Relaxed structures: TaW2Mo2

Films of TaW2Mo2 were cut with (0001) or (10-11) faces. Each has the bulk's composition, and bare surfaces. Indices refer to the conventional cell of the ordered crystal (R-3m). The in-plane lattice was held at the bulk's, and all atoms relaxed.

TaW2Mo2 (R-3m), relaxed in r2SCAN+SOC:
{"group": "R-3m", "cell": {"a": 4.512, "c": 13.747}, "sites": [["Mo", "6c", 0, 0, 0.2983], ["Ta", "3b", 0, 0, 0.5], ["W", "6c", 0, 0, 0.099]]}

The (0001) surface of TaW2Mo2 (R-3m), 13.7 Å film, relaxed in r2SCAN:
15
Lattice="4.5106 0 0 -2.2553 3.9063 0 0 0 25.7267" pbc="T T F"
Mo 2.255 1.302 6.709
W 0 0 7.422
Ta 0 2.604 8.181
W 2.255 1.302 9.207
Mo 0 0 10.07
Mo 0 2.604 11.055
W 2.255 1.302 11.942
Ta 0 0 12.863
W 0 2.604 13.784
Mo 2.255 1.302 14.672
Mo 0 0 15.657
W 0 2.604 16.52
Ta 2.255 1.302 17.546
W 0 0 18.305
Mo 0 2.604 19.017

The (0001) surface of TaW2Mo2 (R-3m), 13.7 Å film, relaxed in PBEsol:
15
Lattice="4.4831 0 0 -2.2415 3.8824 0 0 0 25.7267" pbc="T T F"
Mo 2.242 1.294 6.748
W 0 0 7.449
Ta 0 2.588 8.205
W 2.242 1.294 9.236
Mo 0 0 10.09
Mo 0 2.588 11.063
W 2.242 1.294 11.946
Ta 0 0 12.863
W 0 2.588 13.781
Mo 2.242 1.294 14.664
Mo 0 0 15.637
W 0 2.588 16.49
Ta 2.242 1.294 17.522
W 0 0 18.278
Mo 0 2.588 18.979

The (10-11) surface of TaW2Mo2 (R-3m), 11.2 Å film, relaxed in r2SCAN:
15
Lattice="5.2723 -0.001 0 -1.9288 4.0774 0 0 0 23.4651" pbc="T T F"
W 2.153 3.513 6.666
Mo -0.102 2.447 7.323
Ta 2.646 1.252 7.933
Mo 0.211 0.1 8.694
W 1.173 3.05 9.5
W 4.076 1.928 10.236
Mo 1.705 0.806 10.977
Ta 2.635 3.742 11.733
Mo 0.223 2.6 12.489
W 3.124 1.478 13.23
W 0.754 0.357 13.965
Mo 1.716 3.307 14.771
Ta -0.719 2.155 15.532
Mo 2.029 0.96 16.142
W 3.118 3.97 16.799

The (10-11) surface of TaW2Mo2 (R-3m), 11.2 Å film, relaxed in PBEsol:
15
Lattice="5.2441 0.0009 0 -1.917 4.0525 0 0 0 23.4651" pbc="T T F"
W 2.155 3.499 6.704
Mo -0.12 2.423 7.342
Ta 2.63 1.244 7.959
Mo 0.217 0.103 8.72
W 1.172 3.034 9.513
W 4.056 1.919 10.245
Mo 1.692 0.8 10.981
Ta 2.623 3.72 11.733
Mo 0.227 2.587 12.484
W 3.106 1.469 13.22
W 0.747 0.353 13.952
Mo 1.701 3.284 14.745
Ta -0.711 2.143 15.506
Mo 2.038 0.964 16.123
W 3.091 3.942 16.762

The (10-11) surface of TaW2Mo2 (R-3m), 11.2 Å film, relaxed in r2SCAN+SOC:
15
Lattice="5.2709 -0.0025 0 -1.9294 4.0789 0 0 0 23.4651" pbc="T T F"
W 2.162 3.518 6.669
Mo -0.117 2.44 7.319
Ta 2.641 1.249 7.933
Mo 0.213 0.101 8.698
W 1.172 3.05 9.496
W 4.073 1.927 10.236
Mo 1.704 0.806 10.977
Ta 2.634 3.742 11.733
Mo 0.222 2.601 12.488
W 3.124 1.478 13.229
W 0.754 0.357 13.97
Mo 1.713 3.306 14.767
Ta -0.715 2.157 15.532
Mo 2.043 0.967 16.146
W 3.106 3.965 16.797
